Relaxed structures: MgMn2O4

In MgMn2O4, one Mn atom in 8 was replaced by Co or Sn. All runs used one cell of 28 atoms, in which the atoms and the lattice relaxed.

MgMn2O4 (Fddd), spin-polarized, relaxed in PBEsol (VASP):
{"group": "Fddd", "origin": 2, "cell": {"a": 7.964, "b": 8.096, "c": 9.314}, "sites": [["Mg", "8a", 0.125, 0.125, 0.125], ["Mn", "16d", 0, 0, 0.5], ["O", "32h", 0.0116, 0.0134, 0.7456]]}

Co substituting for Mn in MgMn2O4 (Fddd), 1 in 8, spin-polarized, relaxed in PBEsol (VASP):
28
Lattice="-2.8681 2.8681 4.5523 2.8717 -2.8857 4.5653 5.6132 5.6273 -0.0088" pbc="T T T"
O 1.282 -0.009 1.089
Mn -0.015 1.42 1.137
O 4.34 5.62 1.096
Mg 2.836 -0.055 2.298
Mg 2.793 5.674 2.302
O -0.026 1.56 3.338
O 5.644 4.068 3.32
O 5.65 1.505 3.377
Mn 1.375 2.81 3.421
Mn 4.227 2.791 3.415
Co -1.449 2.854 3.413
O 2.81 1.514 3.51
O 2.804 4.077 3.454
O 2.767 7.234 3.531
Mg 0.005 0.01 4.541
O 1.528 2.803 5.648
O 4.115 -0.037 5.734
Mn 2.821 1.378 5.72
O 4.085 2.805 5.683
Mn 2.793 4.225 5.691
O 1.501 5.645 5.7
O 4.058 5.647 5.734
Mn 2.765 7.072 5.662
O 1.559 -0.036 5.75
O 2.819 1.216 7.852
Mn 4.211 5.641 7.961
O -0.001 1.263 8.054
Mg 2.793 2.776 9.08

Sn substituting for Mn in MgMn2O4 (Fddd), 1 in 8, spin-polarized, relaxed in PBEsol (VASP):
28
Lattice="-2.9472 2.8995 4.5909 2.9154 -2.9253 4.5871 5.7761 5.7383 -0.0362" pbc="T T T"
Mg 2.898 2.94 0.031
Mn 5.73 4.245 1.145
O 4.42 5.613 1.106
O 0.065 1.536 3.368
O 2.885 1.576 3.41
O 5.744 1.569 3.397
Mn 1.493 2.877 3.381
Mn 4.316 2.854 3.433
O 2.79 -1.566 3.534
Mn 7.138 2.831 3.486
O 2.887 4.139 3.469
O 5.747 4.132 3.456
O 0.06 4.225 3.472
Mg -0.039 0.011 4.656
O -1.581 2.759 5.558
Mn 2.885 -1.478 5.745
Mn 2.901 1.464 5.721
O 1.591 2.86 5.726
O 4.148 2.88 5.664
Mn 2.842 4.304 5.728
O 4.093 5.747 5.731
O 4.212 0.095 5.76
O 1.536 5.727 5.793
O 1.488 0.111 5.936
Mg 5.733 2.768 6.835
Mg -0.053 2.859 6.837
Sn 1.412 -0.028 8.04
O 5.624 4.383 7.985
